Relaxed structures: Ti2IrAl5

In Ti2IrAl5, every Ti atom was replaced by Nb, Hf or Ta. Each began in the structure of Ti2IrAl5, and the atoms and the lattice relaxed within its symmetry.

Ti2IrAl5 (C2/m), relaxed in r2SCAN+D3(BJ)-ATM:
{"group": "C2/m", "cell": {"a": 9.599, "b": 5.605, "c": 5.479, "beta": 124.79}, "sites": [["Al", "2a", 0, 0, 0], ["Al", "2b", 0, 0.5, 0], ["Al", "2d", 0, 0.5, 0.5], ["Al", "4e", 0.25, 0.25, 0], ["Ir", "2c", 0, 0, 0.5], ["Ti", "4f", 0.25, 0.25, 0.5]]}

Ti2IrAl5 (C2/m), relaxed in HSE03:
{"group": "C2/m", "cell": {"a": 9.618, "b": 5.645, "c": 5.493, "beta": 124.8}, "sites": [["Al", "2a", 0, 0, 0], ["Al", "2b", 0, 0.5, 0], ["Al", "2d", 0, 0.5, 0.5], ["Al", "4e", 0.25, 0.25, 0], ["Ir", "2c", 0, 0, 0.5], ["Ti", "4f", 0.25, 0.25, 0.5]]}

Nb2IrAl5 (C2/m), unstable to distortion according to a learned potential, relaxed in PBEsol:
{"group": "C2/m", "cell": {"a": 9.759, "b": 5.587, "c": 5.5, "beta": 123.27}, "sites": [["Al", "2a", 0, 0, 0], ["Al", "2b", 0, 0.5, 0], ["Al", "2d", 0, 0.5, 0.5], ["Al", "4f", 0.25, 0.25, 0.5], ["Ir", "2c", 0, 0, 0.5], ["Nb", "4e", 0.25, 0.25, 0]]}

Nb2IrAl5 (C2/m), unstable to distortion according to a learned potential, relaxed in r2SCAN+D3(BJ)-ATM:
{"group": "C2/m", "cell": {"a": 9.76, "b": 5.581, "c": 5.498, "beta": 123.23}, "sites": [["Al", "2a", 0, 0, 0], ["Al", "2b", 0, 0.5, 0], ["Al", "2d", 0, 0.5, 0.5], ["Al", "4f", 0.25, 0.25, 0.5], ["Ir", "2c", 0, 0, 0.5], ["Nb", "4e", 0.25, 0.25, 0]]}

Nb2IrAl5 (C2/m), unstable to distortion according to a learned potential, relaxed in HSE03:
{"group": "C2/m", "cell": {"a": 9.785, "b": 5.609, "c": 5.504, "beta": 123.19}, "sites": [["Al", "2a", 0, 0, 0], ["Al", "2b", 0, 0.5, 0], ["Al", "2d", 0, 0.5, 0.5], ["Al", "4f", 0.25, 0.25, 0.5], ["Ir", "2c", 0, 0, 0.5], ["Nb", "4e", 0.25, 0.25, 0]]}

Nb2IrAl5 (C2/m), unstable to distortion according to a learned potential, relaxed in HSE06:
{"group": "C2/m", "cell": {"a": 9.779, "b": 5.608, "c": 5.498, "beta": 123.19}, "sites": [["Al", "2a", 0, 0, 0], ["Al", "2b", 0, 0.5, 0], ["Al", "2d", 0, 0.5, 0.5], ["Al", "4f", 0.25, 0.25, 0.5], ["Ir", "2c", 0, 0, 0.5], ["Nb", "4e", 0.25, 0.25, 0]]}

Hf2IrAl5 (C2/m), unstable to distortion according to a learned potential, relaxed in PBEsol:
{"group": "C2/m", "cell": {"a": 9.742, "b": 5.895, "c": 5.645, "beta": 124.58}, "sites": [["Al", "2a", 0, 0, 0], ["Al", "2b", 0, 0.5, 0], ["Al", "2d", 0, 0.5, 0.5], ["Al", "4e", 0.25, 0.25, 0], ["Hf", "4f", 0.25, 0.25, 0.5], ["Ir", "2c", 0, 0, 0.5]]}

Hf2IrAl5 (C2/m), unstable to distortion according to a learned potential, relaxed in r2SCAN+D3(BJ)-ATM:
{"group": "C2/m", "cell": {"a": 9.722, "b": 5.901, "c": 5.653, "beta": 124.77}, "sites": [["Al", "2a", 0, 0, 0], ["Al", "2b", 0, 0.5, 0], ["Al", "2d", 0, 0.5, 0.5], ["Al", "4e", 0.25, 0.25, 0], ["Hf", "4f", 0.25, 0.25, 0.5], ["Ir", "2c", 0, 0, 0.5]]}

Hf2IrAl5 (C2/m), unstable to distortion according to a learned potential, relaxed in HSE03:
{"group": "C2/m", "cell": {"a": 9.718, "b": 5.987, "c": 5.664, "beta": 124.45}, "sites": [["Al", "2a", 0, 0, 0], ["Al", "2b", 0, 0.5, 0], ["Al", "2d", 0, 0.5, 0.5], ["Al", "4e", 0.25, 0.25, 0], ["Hf", "4f", 0.25, 0.25, 0.5], ["Ir", "2c", 0, 0, 0.5]]}

Hf2IrAl5 (C2/m), unstable to distortion according to a learned potential, relaxed in HSE06:
{"group": "C2/m", "cell": {"a": 9.697, "b": 5.995, "c": 5.658, "beta": 124.42}, "sites": [["Al", "2a", 0, 0, 0], ["Al", "2b", 0, 0.5, 0], ["Al", "2d", 0, 0.5, 0.5], ["Al", "4e", 0.25, 0.25, 0], ["Hf", "4f", 0.25, 0.25, 0.5], ["Ir", "2c", 0, 0, 0.5]]}

Ta2IrAl5 (C2/m), unstable to distortion according to a learned potential, relaxed in PBEsol:
{"group": "C2/m", "cell": {"a": 9.761, "b": 5.606, "c": 5.511, "beta": 123.86}, "sites": [["Al", "2a", 0, 0, 0], ["Al", "2b", 0, 0.5, 0], ["Al", "2d", 0, 0.5, 0.5], ["Al", "4f", 0.25, 0.25, 0.5], ["Ir", "2c", 0, 0, 0.5], ["Ta", "4e", 0.25, 0.25, 0]]}

Ta2IrAl5 (C2/m), unstable to distortion according to a learned potential, relaxed in r2SCAN+D3(BJ)-ATM:
{"group": "C2/m", "cell": {"a": 9.749, "b": 5.594, "c": 5.505, "beta": 123.75}, "sites": [["Al", "2a", 0, 0, 0], ["Al", "2b", 0, 0.5, 0], ["Al", "2d", 0, 0.5, 0.5], ["Al", "4f", 0.25, 0.25, 0.5], ["Ir", "2c", 0, 0, 0.5], ["Ta", "4e", 0.25, 0.25, 0]]}

Ta2IrAl5 (C2/m), unstable to distortion according to a learned potential, relaxed in HSE03:
{"group": "C2/m", "cell": {"a": 9.791, "b": 5.628, "c": 5.517, "beta": 123.76}, "sites": [["Al", "2a", 0, 0, 0], ["Al", "2b", 0, 0.5, 0], ["Al", "2d", 0, 0.5, 0.5], ["Al", "4f", 0.25, 0.25, 0.5], ["Ir", "2c", 0, 0, 0.5], ["Ta", "4e", 0.25, 0.25, 0]]}

Ta2IrAl5 (C2/m), unstable to distortion according to a learned potential, relaxed in HSE06:
{"group": "C2/m", "cell": {"a": 9.785, "b": 5.627, "c": 5.513, "beta": 123.76}, "sites": [["Al", "2a", 0, 0, 0], ["Al", "2b", 0, 0.5, 0], ["Al", "2d", 0, 0.5, 0.5], ["Al", "4f", 0.25, 0.25, 0.5], ["Ir", "2c", 0, 0, 0.5], ["Ta", "4e", 0.25, 0.25, 0]]}

Hf2IrAl5 (C2/m), held on the lattice of Ti2IrAl5, relaxed in r2SCAN:
{"group": "C2/m", "cell": {"a": 9.63, "b": 5.629, "c": 5.498, "beta": 124.78}, "sites": [["Al", "2a", 0, 0, 0], ["Al", "2b", 0, 0.5, 0], ["Al", "2d", 0, 0.5, 0.5], ["Al", "4e", 0.25, 0.25, 0], ["Hf", "4f", 0.25, 0.25, 0.5], ["Ir", "2c", 0, 0, 0.5]]}

Hf2IrAl5 (C2/m), held on the lattice of Ti2IrAl5, relaxed in PBEsol:
{"group": "C2/m", "cell": {"a": 9.61, "b": 5.617, "c": 5.476, "beta": 124.73}, "sites": [["Al", "2a", 0, 0, 0], ["Al", "2b", 0, 0.5, 0], ["Al", "2d", 0, 0.5, 0.5], ["Al", "4e", 0.25, 0.25, 0], ["Hf", "4f", 0.25, 0.25, 0.5], ["Ir", "2c", 0, 0, 0.5]]}

Hf2IrAl5 (C2/m), held on the lattice of Ti2IrAl5, relaxed in r2SCAN+D3(BJ)-ATM:
{"group": "C2/m", "cell": {"a": 9.597, "b": 5.605, "c": 5.478, "beta": 124.76}, "sites": [["Al", "2a", 0, 0, 0], ["Al", "2b", 0, 0.5, 0], ["Al", "2d", 0, 0.5, 0.5], ["Al", "4e", 0.25, 0.25, 0], ["Hf", "4f", 0.25, 0.25, 0.5], ["Ir", "2c", 0, 0, 0.5]]}

Hf2IrAl5 (C2/m), held on the lattice of Ti2IrAl5, relaxed in HSE03:
{"group": "C2/m", "cell": {"a": 9.618, "b": 5.645, "c": 5.493, "beta": 124.79}, "sites": [["Al", "2a", 0, 0, 0], ["Al", "2b", 0, 0.5, 0], ["Al", "2d", 0, 0.5, 0.5], ["Al", "4e", 0.25, 0.25, 0], ["Hf", "4f", 0.25, 0.25, 0.5], ["Ir", "2c", 0, 0, 0.5]]}

Hf2IrAl5 (C2/m), held on the lattice of Ti2IrAl5, relaxed in HSE06:
{"group": "C2/m", "cell": {"a": 9.604, "b": 5.644, "c": 5.489, "beta": 124.78}, "sites": [["Al", "2a", 0, 0, 0], ["Al", "2b", 0, 0.5, 0], ["Al", "2d", 0, 0.5, 0.5], ["Al", "4e", 0.25, 0.25, 0], ["Hf", "4f", 0.25, 0.25, 0.5], ["Ir", "2c", 0, 0, 0.5]]}
